Relaxed structures from a DFT study of interstitial Pt in Si3N4 (P63/m)

They can include metastable forms and reference structures, such as a clean host or a free molecule. Learned potentials proposed many of the starting structures, and made any amorphous part.

A periodic cell (N96PtSi72, charge +2, atomic moments summing to 1.8 μB), relaxed in r2SCAN:
169
Lattice="0 13.1731 0 11.4083 6.5866 0 -3.8028 6.5866 -11.6244" pbc="T T T"
N -2.434 8.548 -10.89
N 1.014 11 -10.911
N 3.8 10.973 -10.899
Si 5.385 11.649 -10.874
Si -2.214 11.657 -10.901
Si 2.421 12.014 -10.901
N -2.388 13.382 -10.91
N 5.224 13.377 -10.89
N 1.376 15.138 -10.91
Si -0.205 15.849 -10.901
Si 7.397 15.859 -10.873
N -2.788 17.594 -10.89
N 0.006 17.564 -10.899
N 4.824 17.579 -10.899
N 7.604 17.569 -10.899
Si 1.599 18.243 -10.895
Si -1.372 18.598 -10.874
Si 6.22 18.609 -10.895
N 1.405 19.966 -10.898
N 5.181 21.734 -10.898
Si 3.592 22.428 -10.895
N -0.001 8.783 -9.451
Si 0.208 10.499 -9.457
N -1.378 11.202 -9.453
N 2.397 12.965 -9.453
Si -2.419 14.331 -9.456
Si 2.213 14.69 -9.457
N -1.017 15.352 -9.453
N 3.804 15.367 -9.451
N 7.607 21.956 -9.451
N -1.408 6.378 -9.433
Si -1.589 8.103 -9.431
N 2.784 8.762 -9.445
N 6.228 11.204 -9.433
Si 5.187 14.332 -9.431
N 6.59 15.351 -9.433
Si 4.014 17.086 -9.443
N 2.429 17.789 -9.445
N 6.197 19.555 -9.445
Si 1.382 20.914 -9.442
Si 6.014 21.279 -9.443
Si 7.812 23.671 -9.432
Si -1.383 5.429 -7.98
N -2.424 8.558 -7.983
Si 3.593 9.261 -7.994
N 1.017 10.996 -8.004
N 3.803 10.979 -7.986
Si -2.212 11.657 -8.005
Si 5.394 11.656 -7.98
Si 2.42 12.015 -8.005
N -2.393 13.382 -8.004
N 5.21 13.381 -7.983
N 1.378 15.143 -8.004
Si -0.206 15.848 -8.005
Si 7.399 15.847 -7.98
N -0.001 17.563 -7.986
N 4.823 17.584 -7.992
N 7.608 17.564 -7.986
Si 1.593 18.24 -7.994
Si 6.225 18.605 -7.994
N 1.41 19.964 -7.991
N 5.177 21.731 -7.991
N 8.624 24.167 -7.984
Si 0.21 10.487 -6.563
Si 2.222 14.697 -6.563
Si 8.978 20.922 -6.563
N -1.414 6.378 -6.526
Si 1.387 7.737 -6.541
Si -1.588 8.103 -6.536
N 0.003 8.777 -6.537
N 2.783 8.767 -6.538
Si 7.812 10.497 -6.536
N -1.367 11.212 -6.546
N 6.231 11.208 -6.526
N 2.383 12.969 -6.546
Si 5.186 14.333 -6.536
N -1.014 15.339 -6.546
N 6.592 15.346 -6.526
N 3.806 15.373 -6.537
Si 4.015 17.092 -6.542
N 2.425 17.785 -6.538
N 6.202 19.553 -6.538
Si 6.008 21.277 -6.542
N 7.6 21.955 -6.537
N -0.008 4.383 -5.07
Si 1.591 5.061 -5.091
Si -1.388 5.429 -5.081
N 1.413 6.785 -5.085
N 5.17 8.558 -5.085
Si 3.589 9.266 -5.09
N 1.025 10.979 -5.101
N 3.8 10.989 -5.071
N 8.631 10.977 -5.078
Si 5.397 11.661 -5.081
Si 2.418 12.005 -5.12
N 5.192 13.383 -5.078
N 1.388 15.158 -5.101
N 8.995 15.159 -5.078
Si 7.401 15.842 -5.08
Si -0.196 15.851 -5.12
N 4.827 17.591 -5.085
N 7.617 17.561 -5.07
Si 9.188 18.251 -5.12
Si 6.231 18.606 -5.091
N 8.996 19.969 -5.101
Si 0.238 10.446 -3.667
Si 2.244 14.742 -3.666
Si 8.929 20.918 -3.666
N 2.419 4.593 -3.633
N 6.222 6.384 -3.633
Si 1.391 7.729 -3.637
Si 5.998 8.104 -3.637
N 0 8.766 -3.626
N 2.77 8.782 -3.633
N 7.593 8.791 -3.626
Si 7.812 10.512 -3.629
N 6.236 11.212 -3.629
N 2.303 12.974 -3.627
N 9.989 12.967 -3.629
Si 5.198 14.325 -3.629
Si 9.807 14.682 -3.629
N -0.977 15.266 -3.626
N 6.593 15.34 -3.629
N 3.818 15.376 -3.626
Si 4.02 17.1 -3.637
N 10.085 17.866 -3.627
Pt 0.001 13.173 -2.908
N 0.001 4.407 -2.186
Si 1.602 5.077 -2.183
Si 6.211 5.434 -2.183
N 1.42 6.793 -2.183
N 5.174 8.548 -2.183
Si 3.597 9.248 -2.183
N 3.817 10.969 -2.186
N 8.64 10.977 -2.179
N 0.978 11.081 -2.186
Si 5.411 11.655 -2.175
Si 10.018 12.031 -2.175
N 5.187 13.376 -2.179
N 1.324 15.067 -2.186
N 8.991 15.166 -2.179
Si 7.389 15.833 -2.175
N 4.817 17.593 -2.183
N 7.592 17.557 -2.186
N 9.107 19.959 -2.186
Si -0.237 2.727 -2.146
Si 2.481 12.015 -2.146
Si 9.166 18.191 -2.146
Si 4.008 3.917 -0.732
N 2.415 4.6 -0.734
N 6.217 6.377 -0.734
Si 1.389 7.744 -0.732
Si 8.992 7.755 -0.692
Si 6.013 8.098 -0.732
N 0.009 8.79 -0.742
N 2.778 8.782 -0.734
N 7.609 8.77 -0.742
N 10.384 8.781 -0.711
Si 0.197 10.496 -0.692
Si 7.821 10.494 -0.722
N 6.239 11.202 -0.727
N 2.413 12.963 -0.711
N 9.996 12.975 -0.727
Si 5.179 14.327 -0.721
Si 2.221 14.682 -0.692
Si 9.819 14.698 -0.721
N 6.583 15.342 -0.727
N 3.792 15.372 -0.742
N 10.021 17.775 -0.711

A periodic cell (N96PtSi72), relaxed in r2SCAN:
169
Lattice="0 13.1731 0 11.4083 6.5866 0 -3.8028 6.5866 -11.6244" pbc="T T T"
N -2.426 8.558 -10.888
N 1.019 10.997 -10.9
N 3.803 10.98 -10.9
Si -2.212 11.654 -10.901
Si 5.396 11.657 -10.891
Si 2.419 12.019 -10.901
N -2.397 13.377 -10.9
N 5.208 13.381 -10.887
N 1.372 15.146 -10.9
Si -0.213 15.846 -10.901
Si 7.395 15.843 -10.891
N -2.787 17.58 -10.887
N -0.005 17.565 -10.9
N 4.819 17.584 -10.898
N 7.604 17.561 -10.9
Si 1.588 18.242 -10.899
Si -1.388 18.605 -10.891
Si 6.222 18.602 -10.899
N 1.408 19.965 -10.897
N 5.175 21.729 -10.897
Si 3.593 22.435 -10.899
Si 0.208 10.497 -9.452
Si -2.424 14.329 -9.452
Si 2.21 14.693 -9.452
N -1.413 6.379 -9.439
Si -1.592 8.104 -9.438
N -0.002 8.781 -9.446
N 2.782 8.763 -9.448
N -1.375 11.204 -9.448
N 6.228 11.204 -9.438
N 2.39 12.968 -9.448
Si 5.183 14.33 -9.437
N -1.02 15.347 -9.448
N 6.587 15.348 -9.438
N 3.801 15.368 -9.445
Si 4.01 17.085 -9.446
N 2.425 17.789 -9.448
N 6.195 19.553 -9.448
Si 1.38 20.916 -9.446
Si 6.013 21.278 -9.446
N 7.603 21.955 -9.445
Si 7.812 23.671 -9.437
Si -1.384 5.428 -7.988
N -2.43 8.556 -7.988
Si 3.59 9.259 -7.994
N 1.017 10.993 -8.002
N 3.798 10.978 -7.989
Si -2.209 11.657 -7.997
Si 5.39 11.655 -7.987
Si 2.415 12.019 -7.997
N -2.399 13.38 -8.002
N 5.211 13.379 -7.988
N 1.376 15.145 -8.001
Si -0.211 15.843 -7.997
Si 7.396 15.849 -7.987
N -0.001 17.561 -7.989
N 4.821 17.583 -7.997
N 7.606 17.566 -7.989
Si 1.591 18.24 -7.994
Si 6.221 18.606 -7.994
N 1.407 19.964 -7.996
N 5.175 21.732 -7.997
N 8.621 24.171 -7.988
N -0.006 8.768 -6.552
Si 0.214 10.477 -6.554
Si 2.224 14.706 -6.553
N 3.815 15.371 -6.552
Si 8.965 20.921 -6.554
N 7.594 21.966 -6.552
N -1.421 6.377 -6.536
Si 1.382 7.737 -6.542
Si -1.596 8.1 -6.538
N 2.789 8.752 -6.543
Si 7.81 10.504 -6.538
N -1.366 11.207 -6.543
N 6.23 11.213 -6.535
N 2.382 12.974 -6.544
Si 5.189 14.329 -6.537
N -1.022 15.338 -6.543
N 6.593 15.342 -6.535
Si 4.013 17.089 -6.542
N 2.431 17.799 -6.543
N 6.183 19.553 -6.543
Si 6.007 21.279 -6.542
N -0.006 4.395 -5.086
Si 1.591 5.068 -5.088
Si -1.388 5.431 -5.083
N 1.403 6.793 -5.088
N 5.179 8.56 -5.088
Si 3.591 9.259 -5.088
N 1.072 10.907 -5.118
N 3.807 10.98 -5.086
N 8.623 10.991 -5.082
Si 5.395 11.658 -5.083
Si 2.416 12.004 -5.109
N 5.205 13.381 -5.082
N 8.984 15.147 -5.082
N 1.421 15.232 -5.116
Si 7.396 15.844 -5.083
Si -0.199 15.852 -5.108
N 4.821 17.579 -5.088
N 7.602 17.558 -5.086
Si 9.185 18.25 -5.109
Si 6.22 18.605 -5.088
N 8.91 19.963 -5.117
N 2.429 4.625 -3.635
N 6.185 6.379 -3.635
Si 1.379 7.745 -3.635
Si 6.015 8.105 -3.635
N -0.002 8.79 -3.633
N 2.789 8.755 -3.635
N 7.61 8.778 -3.633
Si 0.242 10.512 -3.633
Si 7.812 10.492 -3.631
N 6.233 11.207 -3.631
N 2.365 12.956 -3.633
N 9.991 12.969 -3.632
Pt -0.003 13.167 -3.633
Si 5.179 14.333 -3.631
Si 2.183 14.715 -3.633
Si 9.822 14.694 -3.631
N -0.999 15.334 -3.632
N 6.587 15.343 -3.631
N 3.795 15.364 -3.633
Si 4.009 17.083 -3.635
N 10.034 17.818 -3.632
Si 8.979 20.88 -3.633
Si -0.199 2.679 -2.157
N -0.007 4.395 -2.179
Si 1.591 5.068 -2.182
Si 6.22 5.432 -2.182
N 1.403 6.793 -2.183
N 5.179 8.56 -2.183
Si 3.591 9.259 -2.182
N 3.807 10.98 -2.179
N 8.623 10.991 -2.18
Si 5.395 11.658 -2.18
Si 2.416 12.004 -2.156
Si 10.02 12.018 -2.18
N 5.205 13.381 -2.18
N 8.984 15.147 -2.18
Si 7.396 15.843 -2.18
N 4.821 17.579 -2.183
N 7.602 17.558 -2.179
Si 9.185 18.25 -2.156
N 8.91 6.79 -2.148
N 1.072 10.908 -2.147
N 1.421 15.232 -2.149
Si 4.013 3.916 -0.729
N 2.431 4.625 -0.727
N 6.183 6.381 -0.727
Si 1.382 7.737 -0.729
Si 8.965 7.748 -0.712
Si 6.007 8.106 -0.729
N -0.006 8.768 -0.714
N 2.788 8.753 -0.727
N 7.594 8.792 -0.714
N 10.387 8.751 -0.721
Si 0.213 10.478 -0.712
Si 7.81 10.503 -0.724
N 6.23 11.213 -0.727
N 2.382 12.973 -0.721
N 9.987 12.963 -0.727
Si 5.188 14.329 -0.724
Si 2.224 14.706 -0.712
Si 9.812 14.687 -0.724
N 6.593 15.342 -0.727
N 3.814 15.371 -0.715
N 10.042 17.794 -0.721

A periodic cell (N96PtSi72, charge -2), relaxed in r2SCAN:
169
Lattice="0 13.1731 0 11.4083 6.5866 0 -3.8028 6.5866 -11.6244" pbc="T T T"
N -2.428 8.563 -10.898
N 1.022 11.005 -10.885
N 3.792 10.973 -10.872
Si -2.197 11.643 -10.895
Si 5.389 11.627 -10.896
Si 2.422 12.021 -10.895
N -2.378 13.363 -10.885
N 5.205 13.362 -10.898
N 1.364 15.128 -10.885
Si -0.216 15.832 -10.895
Si 7.386 15.857 -10.896
N 0.007 17.543 -10.871
N -2.768 17.573 -10.899
N 4.799 17.606 -10.891
N 7.617 17.567 -10.871
Si 1.59 18.235 -10.898
Si -1.358 18.599 -10.896
Si 6.226 18.592 -10.898
N 1.451 19.964 -10.891
N 5.167 21.687 -10.891
Si 3.599 22.429 -10.898
N -1.407 6.371 -9.434
Si -1.595 8.096 -9.448
N 0.001 8.77 -9.44
N 2.785 8.762 -9.441
Si 0.215 10.488 -9.443
N -1.367 11.193 -9.437
N 6.232 11.197 -9.434
N 2.395 12.965 -9.437
Si -2.422 14.32 -9.443
Si 5.192 14.316 -9.448
Si 2.215 14.688 -9.443
N -1.02 15.338 -9.437
N 6.592 15.342 -9.434
N 3.81 15.361 -9.44
Si 4.012 17.081 -9.444
N 2.425 17.776 -9.441
N 6.206 19.545 -9.441
Si 1.389 20.908 -9.444
Si 6.015 21.267 -9.444
N 7.606 21.951 -9.439
Si 7.82 23.671 -9.448
Si -1.38 5.422 -7.987
N -2.425 8.545 -7.989
Si 3.594 9.257 -7.992
N 1.022 10.988 -7.989
N 3.804 10.973 -7.99
Si -2.205 11.647 -7.99
Si 5.397 11.648 -7.987
Si 2.422 12.012 -7.99
N -2.392 13.371 -7.989
N 5.219 13.373 -7.989
N 1.379 15.137 -7.989
Si -0.208 15.837 -7.99
Si 7.4 15.84 -7.987
N 0.001 17.554 -7.989
N 4.825 17.577 -7.992
N 7.612 17.556 -7.989
Si 1.592 18.23 -7.992
Si 6.23 18.596 -7.992
N 1.413 19.956 -7.992
N 5.179 21.723 -7.992
N 8.624 24.165 -7.989
N -1.399 6.37 -6.537
Si 1.382 7.732 -6.537
Si -1.589 8.092 -6.536
N 0.002 8.776 -6.541
N 2.783 8.752 -6.546
Si 0.216 10.496 -6.53
Si 7.813 10.493 -6.536
N -1.371 11.197 -6.543
N 6.227 11.19 -6.537
N 2.394 12.96 -6.543
Si 5.193 14.324 -6.536
Si 2.208 14.685 -6.53
N -1.015 15.339 -6.543
N 6.589 15.35 -6.537
N 3.804 15.359 -6.541
Si 4.019 17.076 -6.537
N 2.435 17.779 -6.546
N 6.199 19.551 -6.546
Si 8.993 20.902 -6.53
Si 6.016 21.274 -6.537
N 7.61 21.947 -6.54
N 0.011 4.393 -5.107
Si 1.605 5.055 -5.086
Si -1.379 5.418 -5.08
N 1.426 6.776 -5.096
N 5.166 8.541 -5.095
Si 3.586 9.246 -5.086
N 1.035 10.984 -5.08
N 3.809 10.958 -5.108
N 8.602 11.018 -5.089
Si 5.392 11.649 -5.08
Si 2.444 12.013 -5.082
N 5.253 13.378 -5.089
N 8.971 15.101 -5.089
N 1.376 15.151 -5.08
Si 7.403 15.842 -5.08
Si -0.219 15.856 -5.082
N 4.825 17.593 -5.095
N 7.596 17.559 -5.107
Si 9.193 18.215 -5.082
Si 6.225 18.608 -5.086
N 9.006 19.948 -5.08
N -1.122 2.284 -3.684
N 0 8.721 -3.66
N 7.564 8.802 -3.659
N 2.555 12.995 -3.685
N 3.853 15.386 -3.66
N 9.988 17.631 -3.683
N 2.45 4.619 -3.639
N 6.181 6.384 -3.639
Si 1.39 7.702 -3.626
Si 5.986 8.109 -3.625
N 2.786 8.733 -3.639
Si 0.209 10.44 -3.639
Si 7.793 10.51 -3.629
N 6.201 11.202 -3.623
N 10.011 12.928 -3.623
Si 5.216 14.332 -3.629
Si 2.261 14.707 -3.64
Si 9.815 14.653 -3.629
N 6.612 15.365 -3.623
Si 4.04 17.098 -3.626
Si 8.948 20.937 -3.64
Si -0.205 2.457 -2.177
N -0.005 4.289 -2.177
Si 1.567 4.989 -2.178
Si 6.298 5.435 -2.178
N 1.408 6.74 -2.178
N 8.775 6.844 -2.177
N 5.144 8.575 -2.178
Si 3.547 9.313 -2.178
N 1.094 10.742 -2.177
N 3.727 11.024 -2.177
N 8.589 11.011 -2.178
Si 5.329 11.658 -2.177
Si 10.052 11.946 -2.177
Si 2.238 12.118 -2.177
Pt 0.003 13.164 -2.175
N 5.253 13.392 -2.178
N 8.983 15.093 -2.178
N 1.557 15.325 -2.178
Si 7.441 15.89 -2.177
N 4.863 17.595 -2.178
N 7.692 17.596 -2.177
Si 9.375 18.333 -2.177
Si 4.039 3.925 -0.73
N 2.449 4.619 -0.717
N 6.181 6.384 -0.718
Si 1.39 7.703 -0.73
Si 8.949 7.763 -0.714
Si 5.986 8.109 -0.73
N 0 8.722 -0.696
N 2.786 8.733 -0.717
N 7.564 8.802 -0.697
N 10.285 8.874 -0.669
Si 0.208 10.441 -0.715
Si 7.793 10.51 -0.726
N 6.201 11.201 -0.732
N 10.011 12.929 -0.732
N 2.558 12.995 -0.668
Si 5.215 14.332 -0.726
Si 2.259 14.706 -0.714
Si 9.815 14.654 -0.726
N 3.853 15.385 -0.696
N 6.611 15.365 -0.731
N 9.986 17.629 -0.67

A periodic cell (N96PtSi72, charge -1, atomic moments summing to 0.7 μB), relaxed in r2SCAN:
169
Lattice="0 13.1731 0 11.4083 6.5866 0 -3.8028 6.5866 -11.6244" pbc="T T T"
N -2.431 8.561 -10.889
N 1.018 10.999 -10.9
N 3.801 10.986 -10.897
Si -2.212 11.662 -10.902
Si 5.396 11.659 -10.899
Si 2.415 12.023 -10.902
N -2.4 13.384 -10.9
N 5.211 13.384 -10.889
N 1.374 15.152 -10.9
Si -0.211 15.85 -10.902
Si 7.391 15.849 -10.899
N -2.787 17.59 -10.889
N -0.006 17.569 -10.897
N 4.82 17.59 -10.895
N 7.605 17.567 -10.897
Si 1.587 18.245 -10.899
Si -1.387 18.613 -10.899
Si 6.222 18.608 -10.899
N 1.407 19.968 -10.895
N 5.173 21.736 -10.894
Si 3.591 22.441 -10.898
Si 0.207 10.502 -9.451
Si -2.425 14.334 -9.451
Si 2.209 14.698 -9.451
N -1.412 6.386 -9.443
Si -1.595 8.11 -9.442
N -0.004 8.787 -9.447
N 2.781 8.768 -9.446
N -1.375 11.211 -9.449
N 6.228 11.208 -9.443
N 2.387 12.973 -9.449
Si 5.183 14.333 -9.442
N -1.02 15.351 -9.449
N 3.801 15.372 -9.447
N 6.585 15.354 -9.443
Si 4.01 17.088 -9.446
N 2.425 17.794 -9.447
N 6.194 19.559 -9.447
Si 1.378 20.921 -9.446
Si 6.013 21.284 -9.446
N 7.603 21.961 -9.447
Si 7.812 23.677 -9.442
Si -1.383 5.435 -7.991
N -2.434 8.562 -7.994
Si 3.591 9.264 -7.993
N 1.016 11.002 -8.004
N 3.797 10.982 -7.994
Si -2.209 11.66 -7.994
Si 5.389 11.658 -7.991
Si 2.415 12.027 -7.994
N -2.397 13.384 -8.004
N 5.21 13.381 -7.994
N 1.372 15.149 -8.004
Si -0.215 15.848 -7.994
Si 7.393 15.855 -7.991
N -0.001 17.567 -7.994
N 4.821 17.585 -7.997
N 7.604 17.572 -7.994
Si 1.591 18.248 -7.993
Si 6.218 18.61 -7.993
N 1.402 19.971 -7.997
N 5.177 21.738 -7.997
N 8.623 24.178 -7.994
N -0.01 8.776 -6.559
N 3.813 15.373 -6.559
N 7.597 21.972 -6.559
N -1.423 6.389 -6.545
Si 1.379 7.748 -6.541
Si -1.602 8.11 -6.54
N 2.796 8.748 -6.544
Si 0.216 10.486 -6.55
Si 7.816 10.511 -6.54
N -1.372 11.201 -6.542
N 6.235 11.216 -6.545
N 2.394 12.98 -6.542
Si 5.186 14.327 -6.54
Si 2.219 14.713 -6.549
N 6.587 15.343 -6.545
N -1.03 15.353 -6.542
Si 4.009 17.09 -6.541
N 2.435 17.816 -6.545
N 6.17 19.556 -6.545
Si 8.966 20.922 -6.549
Si 6.011 21.283 -6.541
N -0.002 4.427 -5.104
Si 1.593 5.089 -5.087
Si -1.389 5.451 -5.085
N 1.401 6.815 -5.085
N 5.193 8.558 -5.085
Si 3.603 9.254 -5.087
N 1.095 10.904 -5.132
N 3.826 10.966 -5.104
N 8.62 11.012 -5.088
Si 5.407 11.655 -5.085
Si 2.441 12.003 -5.102
N 5.219 13.38 -5.088
N 8.97 15.142 -5.088
N 1.417 15.265 -5.131
Si 7.382 15.841 -5.085
Si -0.207 15.882 -5.102
N 4.807 17.575 -5.085
N 7.576 17.555 -5.104
Si 9.166 18.236 -5.102
Si 6.205 18.604 -5.087
N 8.888 19.951 -5.132
N -1.063 2.33 -3.634
N 2.427 4.649 -3.635
N 6.168 6.373 -3.635
Si 1.369 7.78 -3.635
Si 6.045 8.103 -3.635
N 0.004 8.838 -3.634
N 2.805 8.752 -3.635
N 7.644 8.756 -3.634
Si 7.833 10.47 -3.633
Si 0.22 10.608 -3.635
N 6.244 11.196 -3.633
N 2.54 12.934 -3.634
N 9.998 12.993 -3.633
Pt -0.003 13.177 -3.637
Si 5.143 14.333 -3.633
Si 2.112 14.656 -3.635
Si 9.833 14.731 -3.633
N 6.566 15.345 -3.633
N 3.753 15.354 -3.634
Si 3.986 17.065 -3.635
N 9.923 17.684 -3.634
Si 9.069 20.856 -3.635
Si -0.207 2.709 -2.166
N -0.001 4.427 -2.163
Si 1.593 5.09 -2.183
Si 6.204 5.431 -2.183
N 1.401 6.815 -2.186
N 5.193 8.558 -2.186
Si 3.603 9.254 -2.182
N 3.826 10.966 -2.163
N 8.62 11.012 -2.177
Si 5.407 11.655 -2.181
Si 2.441 12.003 -2.166
Si 10.019 12.038 -2.181
N 5.218 13.38 -2.177
N 8.97 15.143 -2.177
Si 7.382 15.841 -2.181
N 4.807 17.575 -2.186
N 7.576 17.555 -2.163
Si 9.166 18.236 -2.166
N 8.891 6.778 -2.138
N 1.093 10.906 -2.138
N 1.416 15.262 -2.139
Si 4.009 3.916 -0.73
N 2.435 4.643 -0.726
N 6.17 6.384 -0.726
Si 1.378 7.748 -0.73
Si 8.966 7.748 -0.72
Si 6.012 8.111 -0.73
N 2.795 8.748 -0.726
N -0.01 8.777 -0.71
N 7.597 8.798 -0.71
N 10.378 8.767 -0.726
Si 0.216 10.487 -0.719
Si 7.815 10.51 -0.726
N 6.235 11.216 -0.72
N 2.394 12.98 -0.726
N 9.985 12.974 -0.72
Si 5.186 14.328 -0.726
Si 2.218 14.713 -0.72
Si 9.807 14.696 -0.726
N 6.588 15.344 -0.72
N 3.812 15.372 -0.711
N 10.036 17.787 -0.726

A periodic cell (N96PtSi72, charge +1, atomic moments summing to 0.9 μB), relaxed in r2SCAN:
169
Lattice="0 13.1731 0 11.4083 6.5866 0 -3.8028 6.5866 -11.6244" pbc="T T T"
N -2.43 8.559 -10.892
N 1.023 10.995 -10.905
N 3.807 10.979 -10.905
Si -2.21 11.654 -10.902
Si 5.398 11.658 -10.892
Si 2.424 12.016 -10.907
N -2.388 13.379 -10.9
N 5.213 13.383 -10.89
N 1.374 15.142 -10.901
Si -0.209 15.85 -10.902
Si 7.395 15.852 -10.885
N -2.786 17.579 -10.895
N -0.004 17.568 -10.903
N 4.818 17.586 -10.895
N 7.606 17.567 -10.894
Si 1.588 18.243 -10.899
Si -1.388 18.604 -10.892
Si 6.222 18.605 -10.896
N 1.406 19.968 -10.902
N 5.181 21.734 -10.895
Si 3.595 22.434 -10.899
Si 0.211 10.494 -9.457
N -1.372 11.201 -9.451
N 2.393 12.964 -9.453
Si -2.415 14.329 -9.451
Si 2.208 14.688 -9.451
N -1.415 6.382 -9.443
Si -1.593 8.106 -9.441
N 0 8.779 -9.449
N 2.788 8.76 -9.448
N 6.232 11.204 -9.442
Si 5.182 14.33 -9.436
N -1.017 15.354 -9.448
N 3.798 15.368 -9.438
N 6.582 15.352 -9.438
Si 4.01 17.086 -9.444
N 2.425 17.786 -9.448
N 6.2 19.552 -9.442
Si 1.384 20.915 -9.448
Si 6.018 21.276 -9.444
N 7.61 21.951 -9.44
Si 7.815 23.669 -9.441
Si -1.387 5.432 -7.992
N -2.432 8.555 -7.99
Si 3.599 9.253 -7.997
N 1.022 10.987 -8.004
N 3.806 10.972 -7.994
Si -2.205 11.646 -8.002
Si 5.396 11.654 -7.989
Si 2.425 12.006 -8.012
N -2.372 13.376 -7.991
N 5.207 13.379 -7.984
N 1.364 15.132 -7.993
Si 7.393 15.845 -7.988
Si -0.211 15.862 -8.002
N 0 17.572 -7.996
N 4.82 17.583 -7.988
N 7.61 17.562 -7.986
Si 1.592 18.24 -7.997
Si 6.227 18.6 -7.993
N 1.418 19.962 -7.997
N 5.185 21.726 -7.99
N 8.623 24.165 -7.99
N -0.001 8.754 -6.553
Si 0.223 10.455 -6.564
N -1.365 11.175 -6.55
N 2.396 12.953 -6.551
Si 2.201 14.675 -6.555
Si 9.003 20.933 -6.561
N -1.424 6.38 -6.539
Si 1.392 7.733 -6.545
Si -1.597 8.1 -6.543
N 2.793 8.753 -6.546
Si 7.817 10.498 -6.538
N 6.234 11.202 -6.537
Si 5.175 14.328 -6.534
N -1.033 15.392 -6.544
N 3.783 15.364 -6.523
N 6.579 15.35 -6.533
Si 4.008 17.082 -6.54
N 2.421 17.777 -6.54
N 6.215 19.549 -6.536
Si 6.015 21.274 -6.538
N 7.611 21.945 -6.525
N 0.004 4.423 -5.09
Si 1.601 5.078 -5.089
Si -1.394 5.444 -5.085
N 1.427 6.793 -5.088
N 5.174 8.549 -5.089
Si 3.591 9.253 -5.091
N 1.091 10.86 -5.111
N 3.817 10.974 -5.081
N 8.622 10.998 -5.086
Si 5.405 11.655 -5.084
Si 2.431 11.978 -5.123
N 5.197 13.378 -5.08
N 1.312 15.095 -5.073
N 8.986 15.157 -5.084
Si 7.393 15.844 -5.085
Si -0.258 15.91 -5.084
N 4.821 17.581 -5.088
N 7.612 17.569 -5.082
Si 9.201 18.209 -5.113
Si 6.217 18.603 -5.087
N 9.137 19.979 -5.068
Pt 0.001 13.174 -4.356
N 2.272 12.954 -3.65
N -1.091 2.314 -3.608
N 2.423 4.603 -3.635
N 6.211 6.382 -3.639
Si 1.394 7.73 -3.633
Si 6.003 8.105 -3.635
N -0.004 8.75 -3.629
N 2.786 8.762 -3.633
N 7.591 8.786 -3.638
Si 0.258 10.436 -3.635
Si 7.817 10.507 -3.628
N 6.234 11.211 -3.63
N 9.982 12.967 -3.631
Si 5.191 14.33 -3.632
Si 2.208 14.725 -3.605
Si 9.808 14.681 -3.629
N 3.797 15.365 -3.637
N 6.587 15.353 -3.631
Si 4.015 17.089 -3.634
N 10.095 17.837 -3.645
Si 8.977 20.955 -3.595
Si -0.223 2.718 -2.155
N 0.002 4.42 -2.166
Si 1.597 5.073 -2.176
Si 6.233 5.432 -2.184
N 1.424 6.793 -2.18
N 5.175 8.558 -2.182
Si 3.592 9.262 -2.181
N 1.033 10.955 -2.174
N 3.797 10.988 -2.194
N 8.616 11.007 -2.173
Si 5.394 11.66 -2.181
Si 2.406 12 -2.157
Si 10.016 12.027 -2.174
N 5.194 13.384 -2.183
N 1.365 15.172 -2.168
N 8.988 15.156 -2.179
Si 7.4 15.851 -2.178
N 4.829 17.583 -2.186
N 7.625 17.569 -2.195
Si 9.207 18.258 -2.164
N 9.013 19.98 -2.167
Si 4.016 3.915 -0.73
N 2.432 4.618 -0.729
N 6.202 6.381 -0.735
Si 1.388 7.742 -0.727
Si 8.984 7.754 -0.707
Si 6.013 8.106 -0.729
N 0 8.775 -0.723
N 2.785 8.768 -0.729
N 7.602 8.788 -0.725
N 10.387 8.773 -0.715
Si 0.211 10.485 -0.717
Si 7.809 10.507 -0.722
N 6.224 11.207 -0.729
N 2.372 12.97 -0.728
N 9.991 12.971 -0.722
Si 5.182 14.333 -0.726
Si 2.205 14.701 -0.717
Si 9.817 14.693 -0.721
N 3.798 15.371 -0.733
N 6.589 15.35 -0.731
N 10.044 17.801 -0.725
